Relaxed structures: Sc3Au4

In Sc3Au4, a fraction x of the Sc atoms was replaced by Hf. Every composition used one cell of 14 atoms with 6 of these sites, and the atoms and the lattice relaxed.

Sc3Au4 (I4/mmm), relaxed in PBEsol:
{"group": "I4/mmm", "cell": {"a": 3.546, "c": 20.969}, "sites": [["Au", "4e", 0, 0, 0.1438], ["Au", "4e", 0, 0, 0.4331], ["Sc", "2a", 0, 0, 0], ["Sc", "4e", 0, 0, 0.2996]]}

HfSc5Au8 (Cmmm), relaxed in PBEsol:
{"group": "Cmmm", "cell": {"a": 5.011, "b": 20.969, "c": 5.011}, "sites": [["Au", "4i", 0, 0.1422, 0], ["Au", "4i", 0, 0.4329, 0], ["Au", "4j", 0, 0.0671, 0.5], ["Au", "4j", 0, 0.3559, 0.5], ["Hf", "2a", 0, 0, 0], ["Sc", "2c", 0, 0.5, 0.5], ["Sc", "4i", 0, 0.299, 0], ["Sc", "4j", 0, 0.2009, 0.5]]}

HfSc5Au8 (Cmmm), relaxed in HSE06:
{"group": "Cmmm", "cell": {"a": 5.059, "b": 21.243, "c": 5.06}, "sites": [["Au", "4i", 0, 0.1412, 0], ["Au", "4i", 0, 0.4334, 0], ["Au", "4j", 0, 0.0666, 0.5], ["Au", "4j", 0, 0.3569, 0.5], ["Hf", "2a", 0, 0, 0], ["Sc", "2c", 0, 0.5, 0.5], ["Sc", "4i", 0, 0.3005, 0], ["Sc", "4j", 0, 0.1992, 0.5]]}

Hf3Sc3Au8 (Amm2), relaxed in PBEsol:
{"group": "Amm2", "cell": {"a": 4.965, "b": 4.969, "c": 21.025}, "sites": [["Au", "2a", 0, 0, 0.141], ["Au", "2a", 0, 0, 0.432], ["Au", "2a", 0, 0, 0.567], ["Au", "2a", 0, 0, 0.8586], ["Au", "2b", 0.5, 0, 0.068], ["Au", "2b", 0.5, 0, 0.3575], ["Au", "2b", 0.5, 0, 0.6428], ["Au", "2b", 0.5, 0, 0.933], ["Hf", "2a", 0, 0, 0.0002], ["Hf", "2a", 0, 0, 0.2943], ["Hf", "2b", 0.5, 0, 0.2055], ["Sc", "2a", 0, 0, 0.7058], ["Sc", "2b", 0.5, 0, 0.4998], ["Sc", "2b", 0.5, 0, 0.7945]]}

Hf3Sc3Au8 (Amm2), relaxed in HSE06:
{"group": "Amm2", "cell": {"a": 5.009, "b": 5.014, "c": 21.283}, "sites": [["Au", "2a", 0, 0, 0.1402], ["Au", "2a", 0, 0, 0.4324], ["Au", "2a", 0, 0, 0.5666], ["Au", "2a", 0, 0, 0.8593], ["Au", "2b", 0.5, 0, 0.0676], ["Au", "2b", 0.5, 0, 0.3582], ["Au", "2b", 0.5, 0, 0.6423], ["Au", "2b", 0.5, 0, 0.9335], ["Hf", "2a", 0, 0, 0.0003], ["Hf", "2a", 0, 0, 0.2947], ["Hf", "2b", 0.5, 0, 0.205], ["Sc", "2a", 0, 0, 0.7059], ["Sc", "2b", 0.5, 0, 0.4997], ["Sc", "2b", 0.5, 0, 0.7944]]}

Hf5ScAu8 (Amm2), relaxed in PBEsol:
{"group": "Amm2", "cell": {"a": 4.947, "b": 4.947, "c": 21.172}, "sites": [["Au", "2a", 0, 0, 0.1397], ["Au", "2a", 0, 0, 0.4318], ["Au", "2a", 0, 0, 0.5678], ["Au", "2a", 0, 0, 0.8594], ["Au", "2b", 0.5, 0, 0.0683], ["Au", "2b", 0.5, 0, 0.3595], ["Au", "2b", 0.5, 0, 0.6403], ["Au", "2b", 0.5, 0, 0.9325], ["Hf", "2a", 0, 0, 0.2938], ["Hf", "2a", 0, 0, 0.7065], ["Hf", "2a", 0, 0, 0.9999], ["Hf", "2b", 0.5, 0, 0.2066], ["Hf", "2b", 0.5, 0, 0.4998], ["Sc", "2b", 0.5, 0, 0.7943]]}

Hf5ScAu8 (Amm2), relaxed in HSE06:
{"group": "Amm2", "cell": {"a": 4.983, "b": 4.983, "c": 21.451}, "sites": [["Au", "2a", 0, 0, 0.1386], ["Au", "2a", 0, 0, 0.4323], ["Au", "2a", 0, 0, 0.5674], ["Au", "2a", 0, 0, 0.8605], ["Au", "2b", 0.5, 0, 0.0679], ["Au", "2b", 0.5, 0, 0.3605], ["Au", "2b", 0.5, 0, 0.6392], ["Au", "2b", 0.5, 0, 0.933], ["Hf", "2a", 0, 0, 0.2938], ["Hf", "2a", 0, 0, 0.7063], ["Hf", "2a", 0, 0, 0.9999], ["Hf", "2b", 0.5, 0, 0.2064], ["Hf", "2b", 0.5, 0, 0.4998], ["Sc", "2b", 0.5, 0, 0.7942]]}

Hf3Au4 (I4/mmm), relaxed in r2SCAN (doubtful):
{"group": "I4/mmm", "cell": {"a": 3.51, "c": 21.439}, "sites": [["Au", "4e", 0, 0, 0.1394], ["Au", "4e", 0, 0, 0.4323], ["Hf", "2a", 0, 0, 0], ["Hf", "4e", 0, 0, 0.2933]]}

Hf3Au4 (I4/mmm), relaxed in PBEsol:
{"group": "I4/mmm", "cell": {"a": 3.487, "c": 21.257}, "sites": [["Au", "4e", 0, 0, 0.1394], ["Au", "4e", 0, 0, 0.432], ["Hf", "2a", 0, 0, 0], ["Hf", "4e", 0, 0, 0.2931]]}

Hf3Au4 (I4/mmm), relaxed in HSE06:
{"group": "I4/mmm", "cell": {"a": 3.508, "c": 21.553}, "sites": [["Au", "4e", 0, 0, 0.1382], ["Au", "4e", 0, 0, 0.4325], ["Hf", "2a", 0, 0, 0], ["Hf", "4e", 0, 0, 0.2932]]}
